Relaxed structures: ZnO

Films of ZnO with (110) faces were cut to different thicknesses. Each has the bulk's composition, and bare surfaces. The in-plane lattice was held at the bulk's, and all atoms relaxed.

The (110) surface of ZnO (Fm-3m), 4.6 Å film, relaxed in PBE (Quantum ESPRESSO):
6
Lattice="3.0617 0 0 0 4.3299 0 0 0 16.0676" pbc="T T F"
O 1.531 0 6.575
Zn 1.531 2.165 6.584
Zn 0 0 8.034
O 0 2.165 8.034
O 1.531 0 9.493
Zn 1.531 2.165 9.484

The (110) surface of ZnO (Fm-3m), 7.7 Å film, relaxed in PBE (Quantum ESPRESSO):
10
Lattice="3.0617 0 0 0 4.3299 0 0 0 19.1352" pbc="T T F"
O 1.531 0 6.568
Zn 1.531 2.165 6.615
Zn 0 0 7.947
O 0 2.165 8.002
O 1.531 0 9.568
Zn 1.531 2.165 9.568
O 0 2.165 11.133
Zn 0 0 11.189
Zn 1.531 2.165 12.52
O 1.531 0 12.568

The (110) surface of ZnO (Fm-3m), 10.7 Å film, relaxed in PBE (Quantum ESPRESSO):
14
Lattice="3.0617 0 0 0 4.3299 0 0 0 22.2028" pbc="T T F"
O 1.531 0 6.562
Zn 1.531 2.165 6.622
Zn 0 0 7.923
O 0 2.165 7.996
O 1.531 0 9.581
Zn 1.531 2.165 9.599
Zn 0 0 11.101
O 0 2.165 11.101
O 1.531 0 12.622
Zn 1.531 2.165 12.604
O 0 2.165 14.207
Zn 0 0 14.28
O 1.531 0 15.64
Zn 1.531 2.165 15.581

The (110) surface of ZnO (Fm-3m), 13.8 Å film, relaxed in PBE (Quantum ESPRESSO):
18
Lattice="3.0617 0 0 0 4.3299 0 0 0 25.2705" pbc="T T F"
O 1.531 0 6.554
Zn 1.531 2.165 6.619
Zn 0 0 7.911
O 0 2.165 7.988
O 1.531 0 9.58
Zn 1.531 2.165 9.604
Zn 0 0 11.08
O 0 2.165 11.094
O 1.531 0 12.635
Zn 1.531 2.165 12.635
Zn 0 0 14.19
O 0 2.165 14.177
O 1.531 0 15.691
Zn 1.531 2.165 15.667
O 0 2.165 17.283
Zn 0 0 17.359
O 1.531 0 18.716
Zn 1.531 2.165 18.652
